Crystal record: ScGeTaO6 (P42nm)

The starting structure is a calculated one from the Alexandria database (agm005101515).

Method
HSE06: hybrid DFT, gave the structure
r2SCAN: meta-GGA DFT, relaxed for itself
SevenNet-0: machine-learned potential, relaxed for itself

Computing times, on virtual CPUs of a shared AMD EPYC server
Method | k-points | One run
HSE06 | 5×5×3 | 1.7 min on 2 CPUs
r2SCAN | 5×5×3 | 54 s on 1 CPU
r2SCAN+D3(BJ) | 5×5×3 | 30 s on 1 CPU
HSEsol | 3×3×2 | 65 s on 1 CPU
SevenNet-0 | n/a | under 1 s on 1 CPU
One run is the wall time to compute the 18-atom cell from scratch, at fixed geometry with those k-points, plus any analysis of its bands, orbitals and charges, which differs between methods.

Structure
The crystal is tetragonal (P42nm). Its primitive cell in POSCAR format:
ScGeTaO6
1.0
4.6443 0 0
0 4.6443 0
0 0 9.121
O Sc Ge Ta
12 2 2 2
Direct
0.1832 0.1832 0.4895
0.3168 0.6832 0.9895
0.8168 0.8168 0.4895
0.6832 0.3168 0.9895
0.1961 0.1961 0.1776
0.3039 0.6961 0.6776
0.8039 0.8039 0.1776
0.6961 0.3039 0.6776
0.2074 0.2074 0.8187
0.2926 0.7074 0.3187
0.7926 0.7926 0.8187
0.7074 0.2926 0.3187
0 0 0.9996
0.5 0.5 0.4996
0 0 0.3299
0.5 0.5 0.8299
0 0 0.667
0.5 0.5 0.167

Sc has 6 O at 2.07 to 2.14 Å; Ta has 6 O at 1.94 to 2.02 Å; Ge has 6 O at 1.89 to 1.92 Å.

Stability
At 0 K, PBEsol in a DFT program finds no imaginary vibration at the zone centre.

Properties
Band gap (eV): HSE06 gives 4.09, r2SCAN gives 2.91
Formation energy (eV/atom): HSE06 gives −2.741, r2SCAN gives −2.873, SevenNet-0 gives −2.668
Volume per atom (Å³): HSE06 gives 10.93, r2SCAN gives 10.97, SevenNet-0 gives 11.33
Bulk modulus (GPa): SevenNet-0 gives 194
Harmonic-mean electron mass (m_e): r2SCAN gives 1.117
Harmonic-mean hole mass (m_e): r2SCAN gives 1.92

In HSE06 the gap is direct.